Relaxed structures: IrCu

Films of IrCu were cut with (001), (100), (110) or (101) faces. Each has the bulk's composition, and bare surfaces. Indices refer to the conventional cell of the ordered crystal (P4/nmm). On the tetragonal axes of the simpler crystal in which Cu and Ir aren't told apart, (001) is of the type {001}, (100) is of the type {100}, (110) is of the type {110} and (101) is of the type {201}. The in-plane lattice was held at the bulk's, and all atoms relaxed.

IrCu (P4/nmm), relaxed in r2SCAN:
{"group": "P4/nmm", "origin": 2, "cell": {"a": 2.717, "c": 7.023}, "sites": [["Cu", "2c", 0.25, 0.25, 0.3872], ["Ir", "2c", 0.25, 0.25, 0.871]]}

IrCu (P4/nmm), relaxed in PBEsol:
{"group": "P4/nmm", "origin": 2, "cell": {"a": 2.705, "c": 7.007}, "sites": [["Cu", "2c", 0.25, 0.25, 0.387], ["Ir", "2c", 0.25, 0.25, 0.8708]]}

The (001) surface of IrCu (P4/nmm), 14.0 Å film, relaxed in r2SCAN:
8
Lattice="2.7171 0 0 0 2.7171 0 0 0 25.2043" pbc="T T F"
Ir 1.359 0 6.533
Cu 0 1.359 8.269
Cu 1.359 0 9.881
Ir 0 1.359 11.699
Ir 1.359 0 13.505
Cu 0 1.359 15.323
Cu 1.359 0 16.935
Ir 0 1.359 18.671

The (001) surface of IrCu (P4/nmm), 14.0 Å film, relaxed in PBEsol:
8
Lattice="2.7047 0 0 0 2.7047 0 0 0 25.2043" pbc="T T F"
Ir 1.352 0 6.544
Cu 0 1.352 8.277
Cu 1.352 0 9.888
Ir 0 1.352 11.7
Ir 1.352 0 13.504
Cu 0 1.352 15.317
Cu 1.352 0 16.927
Ir 0 1.352 18.66

The (100) surface of IrCu (P4/nmm), 10.8 Å film, relaxed in r2SCAN:
16
Lattice="2.7171 0 0 0 7.0231 0 0 0 22.4666" pbc="T T F"
Cu 0 2.763 6.627
Ir 0 5.979 6.626
Ir 1.359 0.906 7.749
Cu 1.359 4.266 7.952
Cu 0 2.664 9.238
Ir 0 6.167 9.189
Cu 1.359 4.297 10.534
Ir 1.359 0.923 10.582
Cu 0 2.727 11.932
Ir 0 6.1 11.885
Cu 1.359 4.359 13.229
Ir 1.359 0.856 13.277
Cu 0 2.757 14.515
Ir 0 6.117 14.718
Ir 1.359 1.044 15.841
Cu 1.359 4.26 15.839

The (100) surface of IrCu (P4/nmm), 10.8 Å film, relaxed in PBEsol:
16
Lattice="2.7047 0 0 0 7.0073 0 0 0 22.4666" pbc="T T F"
Cu 0 2.757 6.647
Ir 0 5.967 6.643
Ir 1.352 0.903 7.768
Cu 1.352 4.262 7.966
Cu 0 2.658 9.246
Ir 0 6.147 9.204
Cu 1.352 4.289 10.54
Ir 1.352 0.921 10.582
Cu 0 2.718 11.927
Ir 0 6.086 11.885
Cu 1.352 4.349 13.221
Ir 1.352 0.86 13.262
Cu 0 2.745 14.5
Ir 0 6.105 14.699
Ir 1.352 1.04 15.824
Cu 1.352 4.251 15.82

The (110) surface of IrCu (P4/nmm), 7.7 Å film, relaxed in r2SCAN:
16
Lattice="7.0231 0 0 0 3.8426 0 0 0 18.7376" pbc="T T F"
Ir 0.942 0.961 6.57
Cu 4.297 0.961 6.55
Cu 2.726 2.882 6.55
Ir 6.081 2.882 6.57
Cu 2.717 0.961 8.443
Ir 6.118 0.961 8.388
Ir 0.905 2.882 8.388
Cu 4.306 2.882 8.443
Ir 0.905 0.961 10.35
Cu 4.306 0.961 10.295
Cu 2.717 2.882 10.295
Ir 6.118 2.882 10.35
Cu 2.726 0.961 12.188
Ir 6.081 0.961 12.167
Ir 0.942 2.882 12.167
Cu 4.297 2.882 12.188

The (110) surface of IrCu (P4/nmm), 7.7 Å film, relaxed in PBEsol:
16
Lattice="7.0073 0 0 0 3.825 0 0 0 18.7376" pbc="T T F"
Ir 0.936 0.956 6.581
Cu 4.294 0.956 6.554
Cu 2.714 2.869 6.554
Ir 6.071 2.869 6.581
Cu 2.711 0.956 8.441
Ir 6.101 0.956 8.396
Ir 0.906 2.869 8.396
Cu 4.296 2.869 8.441
Ir 0.906 0.956 10.342
Cu 4.296 0.956 10.297
Cu 2.711 2.869 10.297
Ir 6.101 2.869 10.342
Cu 2.714 0.956 12.184
Ir 6.071 0.956 12.156
Ir 0.936 2.869 12.156
Cu 4.294 2.869 12.184

The (101) surface of IrCu (P4/nmm), 10.1 Å film, relaxed in r2SCAN:
16
Lattice="7.5304 0 0 0 2.7171 0 0 0 22.4016" pbc="T T F"
Cu 2.435 1.359 6.645
Ir 0.339 0 7.186
Ir 5.696 1.359 7.698
Cu 3.536 0 8.324
Cu 1.57 1.359 9.084
Ir 6.877 0 9.602
Ir 4.709 1.359 10.252
Cu 2.57 0 10.9
Cu 0.566 1.359 11.501
Ir 5.958 0 12.149
Ir 3.79 1.359 12.8
Cu 1.567 0 13.318
Cu 7.13 1.359 14.077
Ir 4.971 0 14.703
Ir 2.798 1.359 15.216
Cu 0.701 0 15.757

The (101) surface of IrCu (P4/nmm), 10.1 Å film, relaxed in PBEsol:
16
Lattice="7.5112 0 0 0 2.7047 0 0 0 22.4016" pbc="T T F"
Cu 2.426 1.352 6.657
Ir 0.334 0 7.201
Ir 5.677 1.352 7.713
Cu 3.525 0 8.337
Cu 1.559 1.352 9.088
Ir 6.861 0 9.615
Ir 4.697 1.352 10.255
Cu 2.563 0 10.897
Cu 0.566 1.352 11.505
Ir 5.943 0 12.147
Ir 3.778 1.352 12.786
Cu 1.57 0 13.314
Cu 7.114 1.352 14.064
Ir 4.962 0 14.688
Ir 2.794 1.352 15.201
Cu 0.702 0 15.745
